Magnetic moments of Ba3Fe2TeO9 (P63mc)

The starting structure is Materials Project mp-1228445.

VASP relaxed the atoms and the lattice in PBE+U, with PBE PAW potentials (O, Fe_pv, Te, Ba_sv_GW), a 520 eV cutoff, Gaussian smearing of 0.05 eV, U = 5.3 eV on Fe d and 5×5×2 k-points along the computed cell's own vectors. r2SCAN was run once at that geometry, with no U, from the same starting spins. The spins are collinear and spin–orbit coupling is left out, so no moment has an orbital part. An atom's moment is the part within a sphere round it, so the atoms' moments needn't add up to the cell's. In a test, such moments on V to Ni lay typically 0.2 to 0.4 μB from measured ordered moments. In a test, a search of spin orders like the one below ended with antiparallel spins for three in four known antiferromagnets, and with parallel ones for seven in eight ferromagnets.

Computing times, on virtual CPUs of a shared server
Method | k-points | Work | Runs | Total CPU time
PBE+U (VASP) | 5×5×2 | 1 cell of 30 atoms, relaxed | 6 | 5.8 h
r2SCAN (VASP) | 5×5×2 | 1 cell of 30 atoms, fixed geometry | 1 | 77 min
A total includes any relaxation, mostly from another method's geometry, and further runs for band edges, spin states, other properties or references, whose cells and meshes can differ.

The PBE+U formation energy is against the pure elements, each relaxed by the same method but with no U on Fe. It includes the fitted corrections of Wang et al. (2021) that the Materials Project uses: −0.687 eV for each O and −2.256 eV for each Fe. In a test on known compounds, such values lay typically 0.05 eV per atom from measured enthalpies, and over 0.18 in one case of ten. It doesn't show whether the crystal is stable against other compounds.

The crystal is hexagonal, P63mc (No. 186), with a = 5.829 Å, c = 14.402 Å. These and the sites are of the conventional cell, and the computed one has 30 atoms.

Element | Site | Position | Spin moment in PBE+U (μB) | Spin moment in r2SCAN (μB)
O | 6c | 0.5150, 0.0301, 0.2451 | −0.04 | −0.05
O | 6c | 0.3443, 0.1722, 0.0845 | 0.03 | 0.04
O | 6c | 0.3296, 0.1648, 0.4199 | 0.00 | 0.00
Fe | 2a | 0, 0, 0.4904 | 4.20 | 3.97
Fe | 2b | 2/3, 1/3, 0.3564 | −4.16 | −3.93
Te | 2b | 2/3, 1/3, 0.1591 | 0.02 | 0.03
Ba | 2b | 1/3, 2/3, 0.0878 | 0.00 | 0.00
Ba | 2b | 1/3, 2/3, 0.4052 | 0.00 | 0.00
Ba | 2a | 0, 0, 0.2526 | 0.00 | 0.00

Net spin moment of the 30-atom cell: PBE+U gives 0.00 μB, r2SCAN gives 0.01 μB
Formation energy: PBE+U gives −2.402 eV/atom
Volume: PBE+U gives 14.13 Å³ per atom

In PBE+U the state given has antiparallel spins that cancel, and a gap at the computed k-points. Its spins started with sizes of 5 μB on Fe. The crystal was first relaxed from a start with parallel spins, and two other patterns of signs were then tried at that geometry. The lower lay 191 meV per atom of Fe below the first state, so it was relaxed in its turn and is the one given. The first had parallel spins, with a net moment of 20.00 μB for this cell. An order that wasn't tried may lie lower. The relaxation kept the symmetry of the atoms and their starting spins. Any distortions of under 0.02 Å were then averaged out.